Relaxed structures: Sn4SeTe3

In Sn4SeTe3, every Sn atom was replaced by Zn, Eu or Hg. Each began in the structure of Sn4SeTe3, and the atoms and the lattice relaxed within its symmetry.

Sn4SeTe3 (R-3m), relaxed in PBEsol:
{"group": "R-3m", "cell": {"a": 4.39, "c": 42.872}, "sites": [["Se", "3a", 0, 0, 0], ["Sn", "6c", 0, 0, 0.1236], ["Sn", "6c", 0, 0, 0.3707], ["Te", "3b", 0, 0, 0.5], ["Te", "6c", 0, 0, 0.2528]]}

Zn4SeTe3 (R-3m), unstable to distortion according to a learned potential, relaxed in PBEsol:
{"group": "R-3m", "cell": {"a": 3.907, "c": 39.099}, "sites": [["Se", "3a", 0, 0, 0], ["Te", "3b", 0, 0, 0.5], ["Te", "6c", 0, 0, 0.2522], ["Zn", "6c", 0, 0, 0.1233], ["Zn", "6c", 0, 0, 0.3703]]}

Zn4SeTe3 (R-3m), unstable to distortion according to a learned potential, relaxed in r2SCAN:
{"group": "R-3m", "cell": {"a": 3.958, "c": 39.448}, "sites": [["Se", "3a", 0, 0, 0], ["Te", "3b", 0, 0, 0.5], ["Te", "6c", 0, 0, 0.2523], ["Zn", "6c", 0, 0, 0.1233], ["Zn", "6c", 0, 0, 0.3706]]}

Eu4SeTe3 (R-3m), spin-polarized, relaxed in r2SCAN:
{"group": "R-3m", "cell": {"a": 4.557, "c": 44.768}, "sites": [["Eu", "6c", 0, 0, 0.1237], ["Eu", "6c", 0, 0, 0.371], ["Se", "3a", 0, 0, 0], ["Te", "3b", 0, 0, 0.5], ["Te", "6c", 0, 0, 0.2525]]}

Hg4SeTe3 (R-3m), unstable to distortion according to a learned potential, relaxed in PBEsol:
{"group": "R-3m", "cell": {"a": 4.187, "c": 41.03}, "sites": [["Hg", "6c", 0, 0, 0.1235], ["Hg", "6c", 0, 0, 0.3713], ["Se", "3a", 0, 0, 0], ["Te", "3b", 0, 0, 0.5], ["Te", "6c", 0, 0, 0.252]]}

Hg4SeTe3 (R-3m), unstable to distortion according to a learned potential, relaxed in r2SCAN:
{"group": "R-3m", "cell": {"a": 4.245, "c": 41.611}, "sites": [["Hg", "6c", 0, 0, 0.1235], ["Hg", "6c", 0, 0, 0.3713], ["Se", "3a", 0, 0, 0], ["Te", "3b", 0, 0, 0.5], ["Te", "6c", 0, 0, 0.2521]]}

Zn4SeTe3 (R-3m), held on the lattice of Sn4SeTe3, relaxed in PBEsol:
{"group": "R-3m", "cell": {"a": 4.388, "c": 42.881}, "sites": [["Se", "3a", 0, 0, 0], ["Te", "3b", 0, 0, 0.5], ["Te", "6c", 0, 0, 0.2487], ["Zn", "6c", 0, 0, 0.1146], ["Zn", "6c", 0, 0, 0.3653]]}

Zn4SeTe3 (R-3m), held on the lattice of Sn4SeTe3, relaxed in r2SCAN:
{"group": "R-3m", "cell": {"a": 4.445, "c": 43.439}, "sites": [["Se", "3a", 0, 0, 0], ["Te", "3b", 0, 0, 0.5], ["Te", "6c", 0, 0, 0.2503], ["Zn", "6c", 0, 0, 0.109], ["Zn", "6c", 0, 0, 0.363]]}
